Relaxed structures: Ca5PdAg4

A uniaxial stress strained Ca5PdAg4 along [100]. Positive strain is tensile. The atoms and the rest of the lattice relaxed, so that the only stress is the imposed one.

Ca5PdAg4 (P4/mmm), relaxed in PBEsol (our DFT code):
{"group": "P4/mmm", "cell": {"a": 3.6, "c": 18.103}, "sites": [["Ag", "2h", 0.5, 0.5, 0.102], ["Ag", "2h", 0.5, 0.5, 0.3062], ["Ca", "1a", 0, 0, 0], ["Ca", "2g", 0, 0, 0.2035], ["Ca", "2g", 0, 0, 0.4081], ["Pd", "1d", 0.5, 0.5, 0.5]]}

Ca5PdAg4 (P4/mmm), relaxed in r2SCAN+SOC (our DFT code):
{"group": "P4/mmm", "cell": {"a": 3.639, "c": 18.337}, "sites": [["Ag", "2h", 0.5, 0.5, 0.102], ["Ag", "2h", 0.5, 0.5, 0.3064], ["Ca", "1a", 0, 0, 0], ["Ca", "2g", 0, 0, 0.2035], ["Ca", "2g", 0, 0, 0.4082], ["Pd", "1d", 0.5, 0.5, 0.5]]}

Ca5PdAg4 (P4/mmm), relaxed in HSE06 (our DFT code):
{"group": "P4/mmm", "cell": {"a": 3.71, "c": 18.518}, "sites": [["Ag", "2h", 0.5, 0.5, 0.1019], ["Ag", "2h", 0.5, 0.5, 0.3066], ["Ca", "1a", 0, 0, 0], ["Ca", "2g", 0, 0, 0.2035], ["Ca", "2g", 0, 0, 0.4089], ["Pd", "1d", 0.5, 0.5, 0.5]]}

Ca5PdAg4 (P4/mmm), -0.5% uniaxial strain along [100], relaxed in r2SCAN (our DFT code):
{"group": "Pmmm", "cell": {"a": 3.622, "b": 3.647, "c": 18.363}, "sites": [["Ag", "2t", 0.5, 0.5, 0.1021], ["Ag", "2t", 0.5, 0.5, 0.3064], ["Ca", "1a", 0, 0, 0], ["Ca", "2q", 0, 0, 0.2035], ["Ca", "2q", 0, 0, 0.4083], ["Pd", "1h", 0.5, 0.5, 0.5]]}

Ca5PdAg4 (P4/mmm), -0.5% uniaxial strain along [100], relaxed in PBEsol (our DFT code):
{"group": "Pmmm", "cell": {"a": 3.582, "b": 3.608, "c": 18.127}, "sites": [["Ag", "2t", 0.5, 0.5, 0.102], ["Ag", "2t", 0.5, 0.5, 0.3062], ["Ca", "1a", 0, 0, 0], ["Ca", "2q", 0, 0, 0.2035], ["Ca", "2q", 0, 0, 0.4081], ["Pd", "1h", 0.5, 0.5, 0.5]]}

Ca5PdAg4 (P4/mmm), -0.5% uniaxial strain along [100], relaxed in r2SCAN+SOC (our DFT code):
{"group": "Pmmm", "cell": {"a": 3.621, "b": 3.647, "c": 18.36}, "sites": [["Ag", "2t", 0.5, 0.5, 0.1021], ["Ag", "2t", 0.5, 0.5, 0.3064], ["Ca", "1a", 0, 0, 0], ["Ca", "2q", 0, 0, 0.2035], ["Ca", "2q", 0, 0, 0.4082], ["Pd", "1h", 0.5, 0.5, 0.5]]}

Ca5PdAg4 (P4/mmm), -0.5% uniaxial strain along [100], relaxed in HSE06 (our DFT code):
{"group": "Pmmm", "cell": {"a": 3.69, "b": 3.716, "c": 18.544}, "sites": [["Ag", "2t", 0.5, 0.5, 0.102], ["Ag", "2t", 0.5, 0.5, 0.3066], ["Ca", "1a", 0, 0, 0], ["Ca", "2q", 0, 0, 0.2035], ["Ca", "2q", 0, 0, 0.4089], ["Pd", "1h", 0.5, 0.5, 0.5]]}

Ca5PdAg4 (P4/mmm), -0.5% uniaxial strain along [100], relaxed in LDA (SIESTA):
{"group": "Pmmm", "cell": {"a": 3.511, "b": 3.537, "c": 17.833}, "sites": [["Ag", "2t", 0.5, 0.5, 0.102], ["Ag", "2t", 0.5, 0.5, 0.3057], ["Ca", "1a", 0, 0, 0], ["Ca", "2q", 0, 0, 0.2036], ["Ca", "2q", 0, 0, 0.4082], ["Pd", "1h", 0.5, 0.5, 0.5]]}

Ca5PdAg4 (P4/mmm), +0.5% uniaxial strain along [100], relaxed in r2SCAN (our DFT code):
{"group": "Pmmm", "cell": {"a": 3.634, "b": 3.659, "c": 18.314}, "sites": [["Ag", "2t", 0.5, 0.5, 0.102], ["Ag", "2t", 0.5, 0.5, 0.3063], ["Ca", "1a", 0, 0, 0], ["Ca", "2q", 0, 0, 0.2035], ["Ca", "2q", 0, 0, 0.4082], ["Pd", "1h", 0.5, 0.5, 0.5]]}

Ca5PdAg4 (P4/mmm), +0.5% uniaxial strain along [100], relaxed in PBEsol (our DFT code):
{"group": "Pmmm", "cell": {"a": 3.593, "b": 3.618, "c": 18.076}, "sites": [["Ag", "2t", 0.5, 0.5, 0.1019], ["Ag", "2t", 0.5, 0.5, 0.3062], ["Ca", "1a", 0, 0, 0], ["Ca", "2q", 0, 0, 0.2035], ["Ca", "2q", 0, 0, 0.408], ["Pd", "1h", 0.5, 0.5, 0.5]]}

Ca5PdAg4 (P4/mmm), +0.5% uniaxial strain along [100], relaxed in r2SCAN+SOC (our DFT code):
{"group": "Pmmm", "cell": {"a": 3.633, "b": 3.657, "c": 18.311}, "sites": [["Ag", "2t", 0.5, 0.5, 0.102], ["Ag", "2t", 0.5, 0.5, 0.3063], ["Ca", "1a", 0, 0, 0], ["Ca", "2q", 0, 0, 0.2035], ["Ca", "2q", 0, 0, 0.4082], ["Pd", "1h", 0.5, 0.5, 0.5]]}

Ca5PdAg4 (P4/mmm), +0.5% uniaxial strain along [100], relaxed in HSE06 (our DFT code):
{"group": "Pmmm", "cell": {"a": 3.703, "b": 3.727, "c": 18.503}, "sites": [["Ag", "2t", 0.5, 0.5, 0.1019], ["Ag", "2t", 0.5, 0.5, 0.3067], ["Ca", "1a", 0, 0, 0], ["Ca", "2q", 0, 0, 0.2036], ["Ca", "2q", 0, 0, 0.4089], ["Pd", "1h", 0.5, 0.5, 0.5]]}

Ca5PdAg4 (P4/mmm), +0.5% uniaxial strain along [100], relaxed in LDA (SIESTA):
{"group": "Pmmm", "cell": {"a": 3.523, "b": 3.547, "c": 17.776}, "sites": [["Ag", "2t", 0.5, 0.5, 0.102], ["Ag", "2t", 0.5, 0.5, 0.3057], ["Ca", "1a", 0, 0, 0], ["Ca", "2q", 0, 0, 0.2036], ["Ca", "2q", 0, 0, 0.4081], ["Pd", "1h", 0.5, 0.5, 0.5]]}

Ca5PdAg4 (P4/mmm), +1% uniaxial strain along [100], relaxed in r2SCAN (our DFT code):
{"group": "Pmmm", "cell": {"a": 3.627, "b": 3.677, "c": 18.284}, "sites": [["Ag", "2t", 0.5, 0.5, 0.102], ["Ag", "2t", 0.5, 0.5, 0.3063], ["Ca", "1a", 0, 0, 0], ["Ca", "2q", 0, 0, 0.2034], ["Ca", "2q", 0, 0, 0.4081], ["Pd", "1h", 0.5, 0.5, 0.5]]}

Ca5PdAg4 (P4/mmm), +1% uniaxial strain along [100], relaxed in PBEsol (our DFT code):
{"group": "Pmmm", "cell": {"a": 3.586, "b": 3.636, "c": 18.047}, "sites": [["Ag", "2t", 0.5, 0.5, 0.1019], ["Ag", "2t", 0.5, 0.5, 0.3062], ["Ca", "1a", 0, 0, 0], ["Ca", "2q", 0, 0, 0.2034], ["Ca", "2q", 0, 0, 0.408], ["Pd", "1h", 0.5, 0.5, 0.5]]}

Ca5PdAg4 (P4/mmm), +1% uniaxial strain along [100], relaxed in r2SCAN+SOC (our DFT code):
{"group": "Pmmm", "cell": {"a": 3.626, "b": 3.676, "c": 18.282}, "sites": [["Ag", "2t", 0.5, 0.5, 0.102], ["Ag", "2t", 0.5, 0.5, 0.3064], ["Ca", "1a", 0, 0, 0], ["Ca", "2q", 0, 0, 0.2035], ["Ca", "2q", 0, 0, 0.4081], ["Pd", "1h", 0.5, 0.5, 0.5]]}

Ca5PdAg4 (P4/mmm), +1% uniaxial strain along [100], relaxed in HSE06 (our DFT code):
{"group": "Pmmm", "cell": {"a": 3.695, "b": 3.746, "c": 18.49}, "sites": [["Ag", "2t", 0.5, 0.5, 0.102], ["Ag", "2t", 0.5, 0.5, 0.3067], ["Ca", "1a", 0, 0, 0], ["Ca", "2q", 0, 0, 0.2036], ["Ca", "2q", 0, 0, 0.4089], ["Pd", "1h", 0.5, 0.5, 0.5]]}

Ca5PdAg4 (P4/mmm), +1% uniaxial strain along [100], relaxed in LDA (SIESTA):
{"group": "Pmmm", "cell": {"a": 3.517, "b": 3.564, "c": 17.742}, "sites": [["Ag", "2t", 0.5, 0.5, 0.1019], ["Ag", "2t", 0.5, 0.5, 0.3056], ["Ca", "1a", 0, 0, 0], ["Ca", "2q", 0, 0, 0.2035], ["Ca", "2q", 0, 0, 0.408], ["Pd", "1h", 0.5, 0.5, 0.5]]}

Ca5PdAg4 (P4/mmm), +1% uniaxial strain along [100], other dimensions held, relaxed in r2SCAN (our DFT code):
{"group": "Pmmm", "cell": {"a": 3.64, "b": 3.677, "c": 18.34}, "sites": [["Ag", "2t", 0.5, 0.5, 0.102], ["Ag", "2t", 0.5, 0.5, 0.3064], ["Ca", "1a", 0, 0, 0], ["Ca", "2q", 0, 0, 0.2034], ["Ca", "2q", 0, 0, 0.4082], ["Pd", "1h", 0.5, 0.5, 0.5]]}

Ca5PdAg4 (P4/mmm), +1% uniaxial strain along [100], other dimensions held, relaxed in PBEsol (our DFT code):
{"group": "Pmmm", "cell": {"a": 3.6, "b": 3.636, "c": 18.103}, "sites": [["Ag", "2t", 0.5, 0.5, 0.1019], ["Ag", "2t", 0.5, 0.5, 0.3062], ["Ca", "1a", 0, 0, 0], ["Ca", "2q", 0, 0, 0.2034], ["Ca", "2q", 0, 0, 0.408], ["Pd", "1h", 0.5, 0.5, 0.5]]}

Ca5PdAg4 (P4/mmm), +1% uniaxial strain along [100], other dimensions held, relaxed in r2SCAN+SOC (our DFT code):
{"group": "Pmmm", "cell": {"a": 3.639, "b": 3.676, "c": 18.337}, "sites": [["Ag", "2t", 0.5, 0.5, 0.102], ["Ag", "2t", 0.5, 0.5, 0.3064], ["Ca", "1a", 0, 0, 0], ["Ca", "2q", 0, 0, 0.2035], ["Ca", "2q", 0, 0, 0.4082], ["Pd", "1h", 0.5, 0.5, 0.5]]}

Ca5PdAg4 (P4/mmm), +1% uniaxial strain along [100], other dimensions held, relaxed in HSE06 (our DFT code):
{"group": "Pmmm", "cell": {"a": 3.709, "b": 3.746, "c": 18.528}, "sites": [["Ag", "2t", 0.5, 0.5, 0.102], ["Ag", "2t", 0.5, 0.5, 0.3067], ["Ca", "1a", 0, 0, 0], ["Ca", "2q", 0, 0, 0.2036], ["Ca", "2q", 0, 0, 0.4089], ["Pd", "1h", 0.5, 0.5, 0.5]]}

Ca5PdAg4 (P4/mmm), +1% uniaxial strain along [100], other dimensions held, relaxed in LDA (SIESTA):
{"group": "Pmmm", "cell": {"a": 3.529, "b": 3.564, "c": 17.806}, "sites": [["Ag", "2t", 0.5, 0.5, 0.1019], ["Ag", "2t", 0.5, 0.5, 0.3056], ["Ca", "1a", 0, 0, 0], ["Ca", "2q", 0, 0, 0.2034], ["Ca", "2q", 0, 0, 0.408], ["Pd", "1h", 0.5, 0.5, 0.5]]}
